Relaxed structures: Zr2TiGeO8

In Zr2TiGeO8, one Ti atom in 4 was replaced by V, Nb or Hf. All runs used one cell of 48 atoms, in which the atoms and the lattice relaxed.

V substituting for Ti in Zr2TiGeO8 (C222), 1 in 4, spin-polarized, relaxed in r2SCAN:
48
Lattice="-5.4573 -0.0082 -5.4574 5.4709 -0.018 -5.4709 0.0025 -10.1295 5.4396" pbc="T T T"
Ti 0.004 -5.096 -8.166
O -0.009 -3.147 -8.179
Zr 1.387 -2.54 -6.852
O 1.417 -0.39 -6.879
O 1.384 -4.758 -6.815
O 0.025 -8.261 -5.513
Ge -2.716 -5.088 -5.455
Ge 2.75 -5.092 -5.466
O -2.711 -3.201 -5.498
O 2.717 -3.204 -5.467
O -0.005 -1.824 -5.465
O 1.357 -9.803 -4.188
Zr 1.353 -7.641 -4.116
O 1.391 -5.436 -4.118
O -1.368 -4.709 -4.136
O 4.094 -4.727 -4.138
Zr -1.362 -2.564 -4.111
Zr 4.107 -2.563 -4.121
O 4.112 -0.356 -4.127
O -1.417 -0.297 -4.054
O -0.037 -7.028 -2.776
O 0.026 -3.134 -2.761
O -2.721 -2.002 -2.756
O 2.739 -1.965 -2.758
Ti 2.769 -0.022 -2.786
O -2.76 -8.212 -2.728
O 2.691 -8.249 -2.723
Ti 0.044 -5.086 -2.734
O -1.31 -9.792 -1.377
O 4.151 -9.8 -1.377
Zr -1.388 -7.596 -1.38
Zr 4.08 -7.64 -1.385
O -1.385 -5.427 -1.354
O 4.083 -5.43 -1.366
O 1.378 -4.748 -1.354
Zr 1.37 -2.533 -1.38
O 1.369 -0.377 -1.375
Ge 0.153 -10.107 -0.183
O 0.061 -8.239 -0.09
O -2.714 -6.962 0.027
O 2.756 -6.962 0.008
O -0.001 -1.896 -0.01
Ge 0.026 -0.007 -0.04
O 1.359 -9.788 1.273
O 1.388 -5.423 1.34
Zr 1.352 -7.588 1.35
V -2.629 -10.132 2.597
O -0.05 -7.02 2.687

V substituting for Ti in Zr2TiGeO8 (C222), 1 in 4, spin-polarized, relaxed in PBEsol:
48
Lattice="-5.4462 -0.0082 -5.4455 5.4547 -0.0169 -5.4541 0.0039 -10.1406 5.4264" pbc="T T T"
Ti 0.005 -5.099 -8.154
O -0.011 -3.151 -8.161
O 1.413 -0.397 -6.862
O 1.376 -4.747 -6.804
Zr 1.379 -2.542 -6.836
O 0.018 -8.269 -5.493
Ge 2.739 -5.095 -5.452
O -2.705 -3.197 -5.483
O 2.709 -3.2 -5.452
O -0.006 -1.837 -5.452
Ge -2.709 -5.093 -5.445
O 1.365 -9.801 -4.167
Zr 1.349 -7.647 -4.102
O 1.38 -5.452 -4.106
O -1.363 -4.701 -4.118
O 4.087 -4.721 -4.121
Zr -1.362 -2.561 -4.097
Zr 4.094 -2.564 -4.104
O 4.098 -0.371 -4.112
O -1.408 -0.304 -4.051
O -0.04 -7.033 -2.772
O 0.022 -3.139 -2.755
Ti 2.754 -0.022 -2.768
O 2.677 -8.257 -2.708
O -2.756 -8.223 -2.719
Ti 0.034 -5.09 -2.728
O -2.716 -1.988 -2.749
O 2.73 -1.966 -2.747
O -1.317 -9.792 -1.377
O 4.132 -9.797 -1.384
Zr -1.383 -7.607 -1.381
Zr 4.072 -7.645 -1.383
O -1.376 -5.443 -1.357
O 4.077 -5.447 -1.364
O 1.371 -4.74 -1.355
Zr 1.366 -2.542 -1.379
O 1.369 -0.389 -1.374
Ge 0.139 -10.12 -0.167
O 0.056 -8.243 -0.085
O -2.707 -6.975 0.023
O 2.75 -6.975 0.011
O 0 -1.909 -0.011
Ge 0.021 -0.011 -0.034
O 1.359 -9.787 1.282
O 1.379 -5.439 1.341
Zr 1.351 -7.6 1.35
V -2.625 -10.14 2.595
O -0.048 -7.025 2.678

Nb substituting for Ti in Zr2TiGeO8 (C222), 1 in 4, spin-polarized, relaxed in r2SCAN:
{"group": "F222", "cell": {"a": 10.951, "b": 10.953, "c": 20.434}, "sites": [["Ge", "8e", 0.2496, 0, 0.5], ["Ge", "8g", 0, 0, 0.2503], ["Nb", "4c", 0.25, 0.25, 0.25], ["O", "8g", 0, 0, 0.1571], ["O", "8g", 0, 0, 0.3432], ["O", "8h", 0.25, 0.25, 0.1514], ["O", "8h", 0.25, 0.25, 0.6533], ["O", "16k", 0.0001, 0.2493, 0.4036], ["O", "16k", 0.1217, 0.1214, 0.7326], ["O", "16k", 0.1245, 0.1238, 0.2317], ["O", "16k", 0.1263, 0.1225, 0.5176], ["O", "16k", 0.1268, 0.1223, 0.0178], ["O", "16k", 0.2493, 0.0003, 0.593], ["Ti", "4d", 0.25, 0.25, 0.75], ["Ti", "8f", 0, 0.2452, 0.5], ["Zr", "16k", 0.1234, 0.1233, 0.1219], ["Zr", "16k", 0.1252, 0.1251, 0.6253]]}

Nb substituting for Ti in Zr2TiGeO8 (C222), 1 in 4, spin-polarized, relaxed in PBEsol:
{"group": "F222", "cell": {"a": 10.925, "b": 10.93, "c": 20.455}, "sites": [["Ge", "8e", 0.2497, 0, 0.5], ["Ge", "8g", 0, 0, 0.2501], ["Nb", "4c", 0.25, 0.25, 0.25], ["O", "8g", 0, 0, 0.1563], ["O", "8g", 0, 0, 0.3435], ["O", "8h", 0.25, 0.25, 0.1511], ["O", "8h", 0.25, 0.25, 0.6535], ["O", "16k", 0, 0.2494, 0.596], ["O", "16k", 0.1233, 0.1226, 0.7317], ["O", "16k", 0.1245, 0.124, 0.2308], ["O", "16k", 0.1258, 0.1232, 0.518], ["O", "16k", 0.1261, 0.123, 0.0181], ["O", "16k", 0.2495, 0.0005, 0.5931], ["Ti", "4d", 0.25, 0.25, 0.75], ["Ti", "8f", 0, 0.2458, 0.5], ["Zr", "16k", 0.1236, 0.1237, 0.1221], ["Zr", "16k", 0.1252, 0.1253, 0.6252]]}

Hf substituting for Ti in Zr2TiGeO8 (C222), 1 in 4, relaxed in r2SCAN:
{"group": "F222", "cell": {"a": 10.961, "b": 10.966, "c": 20.412}, "sites": [["Ge", "8e", 0.2494, 0, 0], ["Ge", "8g", 0, 0, 0.2478], ["Hf", "4c", 0.25, 0.25, 0.25], ["O", "8g", 0, 0, 0.1533], ["O", "8g", 0, 0, 0.3413], ["O", "8h", 0.25, 0.25, 0.149], ["O", "8h", 0.25, 0.25, 0.654], ["O", "16k", 0, 0.248, 0.4046], ["O", "16k", 0.1196, 0.1188, 0.23], ["O", "16k", 0.1242, 0.1237, 0.7327], ["O", "16k", 0.1253, 0.1226, 0.517], ["O", "16k", 0.127, 0.123, 0.0167], ["O", "16k", 0.2482, 0.0009, 0.5923], ["Ti", "4d", 0.25, 0.25, 0.75], ["Ti", "8f", 0, 0.2432, 0.5], ["Zr", "16k", 0.124, 0.1237, 0.1214], ["Zr", "16k", 0.1246, 0.1244, 0.6261]]}

Hf substituting for Ti in Zr2TiGeO8 (C222), 1 in 4, relaxed in PBEsol:
{"group": "F222", "cell": {"a": 10.94, "b": 10.943, "c": 20.419}, "sites": [["Ge", "8e", 0.25, 0, 0], ["Ge", "8g", 0, 0, 0.248], ["Hf", "4c", 0.25, 0.25, 0.25], ["O", "8g", 0, 0, 0.1531], ["O", "8g", 0, 0, 0.3418], ["O", "8h", 0.25, 0.25, 0.1491], ["O", "8h", 0.25, 0.25, 0.6541], ["O", "16k", 0, 0.2482, 0.4046], ["O", "16k", 0.12, 0.1192, 0.2294], ["O", "16k", 0.1245, 0.1241, 0.7322], ["O", "16k", 0.1251, 0.1232, 0.5176], ["O", "16k", 0.1263, 0.1234, 0.0171], ["O", "16k", 0.2482, 0.0006, 0.5926], ["Ti", "4d", 0.25, 0.25, 0.75], ["Ti", "8f", 0, 0.2447, 0.5], ["Zr", "16k", 0.1239, 0.124, 0.1215], ["Zr", "16k", 0.1247, 0.1247, 0.6259]]}
